Relaxed structures: VOSe

A uniaxial stress strained VOSe along [100]. Positive strain is tensile. Indices refer to the conventional cell of the ordered crystal (Cmmm). The atoms and the rest of the lattice relaxed, so that the only stress is the imposed one.

VOSe (Cmmm), -1.2% uniaxial strain along [100], spin-polarized, relaxed in PBEsol (Quantum ESPRESSO):
{"group": "Cmmm", "cell": {"a": 6.335, "b": 8.911, "c": 2.937}, "sites": [["O", "4h", 0.1979, 0, 0.5], ["Se", "4i", 0, 0.2831, 0], ["V", "2a", 0, 0, 0], ["V", "2c", 0, 0.5, 0.5]]}

VOSe (Cmmm), -2.4% uniaxial strain along [100], spin-polarized, relaxed in PBEsol (Quantum ESPRESSO):
{"group": "Cmmm", "cell": {"a": 6.258, "b": 8.913, "c": 2.958}, "sites": [["O", "4h", 0.1973, 0, 0.5], ["Se", "4i", 0, 0.2831, 0], ["V", "2a", 0, 0, 0], ["V", "2c", 0, 0.5, 0.5]]}

VOSe (Cmmm), -3.6% uniaxial strain along [100], spin-polarized, relaxed in PBEsol (Quantum ESPRESSO):
{"group": "Cmmm", "cell": {"a": 6.181, "b": 8.914, "c": 2.984}, "sites": [["O", "4h", 0.1961, 0, 0.5], ["Se", "4i", 0, 0.2833, 0], ["V", "2a", 0, 0, 0], ["V", "2c", 0, 0.5, 0.5]]}

VOSe (Cmmm), -3.6% uniaxial strain along [100], other dimensions held, spin-polarized, relaxed in PBEsol (Quantum ESPRESSO):
{"group": "Cmmm", "cell": {"a": 6.181, "b": 8.909, "c": 2.922}, "sites": [["O", "4h", 0.1979, 0, 0.5], ["Se", "4i", 0, 0.282, 0], ["V", "2a", 0, 0, 0], ["V", "2c", 0, 0.5, 0.5]]}
